Relaxed structures: ZrRuN2

Biaxial strain was applied to ZrRuN2 in the (0001) plane. Positive strain is tensile. The atoms and the rest of the lattice relaxed, so that the only stress is the imposed one.

ZrRuN2 (R-3m), -2% biaxial strain in the (0001) plane, relaxed in PBE (VASP):
{"group": "R-3m", "cell": {"a": 3.251, "c": 13.682}, "sites": [["N", "6c", 0, 0, 0.2562], ["Ru", "3a", 0, 0, 0], ["Zr", "3b", 0, 0, 0.5]]}

ZrRuN2 (R-3m), -1% biaxial strain in the (0001) plane, relaxed in PBE (VASP):
{"group": "R-3m", "cell": {"a": 3.285, "c": 13.568}, "sites": [["N", "6c", 0, 0, 0.2563], ["Ru", "3a", 0, 0, 0], ["Zr", "3b", 0, 0, 0.5]]}

ZrRuN2 (R-3m), +1% biaxial strain in the (0001) plane, relaxed in PBE (VASP):
{"group": "R-3m", "cell": {"a": 3.351, "c": 13.354}, "sites": [["N", "6c", 0, 0, 0.2565], ["Ru", "3a", 0, 0, 0], ["Zr", "3b", 0, 0, 0.5]]}

ZrRuN2 (R-3m), +2% biaxial strain in the (0001) plane, relaxed in PBE (VASP):
{"group": "R-3m", "cell": {"a": 3.384, "c": 13.251}, "sites": [["N", "6c", 0, 0, 0.2567], ["Ru", "3a", 0, 0, 0], ["Zr", "3b", 0, 0, 0.5]]}

ZrRuN2 (R-3m), +2% biaxial strain in the (0001) plane, other dimensions held, relaxed in PBE (VASP):
{"group": "R-3m", "cell": {"a": 3.384, "c": 13.46}, "sites": [["N", "6c", 0, 0, 0.2563], ["Ru", "3a", 0, 0, 0], ["Zr", "3b", 0, 0, 0.5]]}
